InAlGa2AsPSb2 (Cm)

InAlGa2AsPSb2 was derived from InGa3As2Sb2 (Cm; itself made from GaSb by substitution) by replacing 50% of the As by P in an ordered pattern, then replacing 33.3% of the Ga by Al in an ordered pattern.

How was it computed?
PBEsol: plane-wave DFT (our DFT code), gave the structure
HSE06: hybrid DFT (VASP), at the PBEsol geometry
SevenNet-l3i5: machine-learned potential, relaxed for itself

Computing times, on virtual CPUs of a shared Intel Xeon (Granite Rapids) server
Method | k-points | One run
PBEsol (our DFT code) | 6×6×3 | 1.7 min on 1 CPU
HSE06 (VASP) | 3×3×2 | not given
SevenNet-l3i5 | n/a | under 1 s on 1 CPU
One run is the wall time to compute the 8-atom cell from scratch, at fixed geometry with those k-points, plus any analysis of its bands, orbitals and charges, which differs between methods.

The formation energy's elemental references include orthorhombic P.

Where are the atoms?
The crystal is monoclinic (Cm). Its primitive cell in POSCAR format:
InAlGa2AsPSb2
1.0
6.9668 -2.1008 0.0077
6.9668 2.1008 0.0077
-1.2588 0 7.1583
Al Ga P As In Sb
1 2 1 1 1 2
Direct
0.0081 0.0081 0.0232
0.4961 0.4961 0.4836
0.2562 0.2562 0.7346
0.5531 0.5531 0.1902
0.3163 0.3163 0.4415
0.7395 0.7395 0.26
0.0642 0.0642 0.6848
0.8164 0.8164 0.9321

What is known of its stability?
At 0 K, PBEsol finds no imaginary vibration at the zone centre. Its PBEsol energy of mixing from InGa3AsPSb2 and InAl3AsPSb2 in the Cm structure is −7 meV/atom.

What does the calculation predict?
Band gap (eV): PBEsol gives 0.37, HSE06 gives 1.25
Formation energy (eV/atom): PBEsol gives −0.194, SevenNet-l3i5 gives −0.247
Volume per atom (Å³): PBEsol gives 26.20, SevenNet-l3i5 gives 27.14
Bulk modulus (GPa): PBEsol gives 60, SevenNet-l3i5 gives 51
Harmonic-mean electron mass (m_e): PBEsol gives 0.042

In PBEsol the gap is direct; the valence edge is mainly Sb p and As p. Local-orbital PBE+D3 in the program CP2K has no result, as it failed a test of convergence.